Relaxed structures: SnSSe

In SnSSe, one Sn atom in 8 (next to 5 S and 1 Se) was replaced by Al or Ga. All runs used one cell of 24 atoms, in which the atoms and the lattice relaxed.

SnSSe (P1), relaxed in PBE+D3(BJ) (GPAW):
24
Lattice="-1.6035 3.7525 6.2914 1.6055 3.7525 -6.2908 -12.2443 1.873 0.2185" pbc="T T T"
Se -0.425 3.753 -4.561
Sn -4.986 5.627 -4.615
S -3.848 3.75 -3.218
Sn -11.362 3.75 -2.895
S -6.922 5.627 -2.878
Sn -11.361 7.502 -2.894
Se -1.242 1.877 -1.452
Sn -5.773 3.75 -1.486
S -10.236 5.625 -1.487
Se -1.241 5.629 -1.452
Se -4.484 1.874 -0.027
Se -4.483 5.626 -0.027
Sn -12.2 1.873 0.215
Sn -12.199 5.626 0.215
S -7.719 3.751 0.252
S -7.718 7.503 0.253
Se -10.888 3.749 1.665
Se -2.03 3.753 1.73
Sn -6.59 5.627 1.676
Se -10.887 7.502 1.665
S -5.452 3.75 3.073
S -8.526 5.627 3.413
Sn -7.378 3.75 4.805
S -11.84 5.626 4.804

Al substituting for Sn (next to 5 S and 1 Se) in SnSSe (P1), 1 in 8, relaxed in PBE+D3(BJ) (GPAW):
24
Lattice="-1.5507 3.7452 6.3124 1.5414 3.7318 -6.3068 -11.7182 1.8843 0.243" pbc="T T T"
Se -0.466 3.726 -4.594
Sn -4.771 5.608 -4.586
S -3.673 3.663 -3.263
Sn -10.852 3.753 -2.891
S -6.686 5.607 -2.851
Se -1.257 1.868 -1.476
Sn -5.524 3.736 -1.477
S -9.732 5.634 -1.489
Se -1.279 5.607 -1.467
Se -4.237 1.873 -0.003
Se -4.342 5.608 0.067
Sn -11.686 5.628 0.209
S -7.381 3.833 0.363
S -7.382 7.392 0.365
Se -10.357 3.763 1.664
Se -2.018 3.753 1.715
Se -10.352 7.492 1.663
Al -6.342 5.616 1.775
S -5.221 3.827 3.046
Sn -12.421 3.766 3.417
S -8.164 5.612 3.413
Sn -7.069 3.747 4.835
S -11.273 5.631 4.824
Sn -13.223 5.628 6.519

Ga substituting for Sn (next to 5 S and 1 Se) in SnSSe (P1), 1 in 8, relaxed in PBE+D3(BJ) (GPAW):
24
Lattice="-1.5476 3.7568 6.326 1.5423 3.743 -6.3192 -11.6894 1.8836 0.2497" pbc="T T T"
Se -0.464 3.737 -4.598
Sn -4.755 5.623 -4.591
S -3.643 3.709 -3.245
Sn -10.822 3.759 -2.89
S -6.673 5.621 -2.851
Se -1.254 1.872 -1.477
Sn -5.509 3.744 -1.478
S -9.709 5.646 -1.484
Se -1.279 5.627 -1.463
Se -4.217 1.875 -0.004
Se -4.308 5.623 0.051
Sn -11.659 5.637 0.218
S -7.375 3.804 0.342
S -7.374 7.448 0.347
Se -10.332 3.768 1.672
Se -2.015 3.765 1.725
Se -10.323 7.507 1.671
Ga -6.312 5.632 1.774
S -5.19 3.799 3.076
Sn -12.394 3.769 3.429
S -8.16 5.627 3.444
Sn -7.053 3.757 4.846
S -11.246 5.639 4.839
Sn -13.192 5.64 6.543
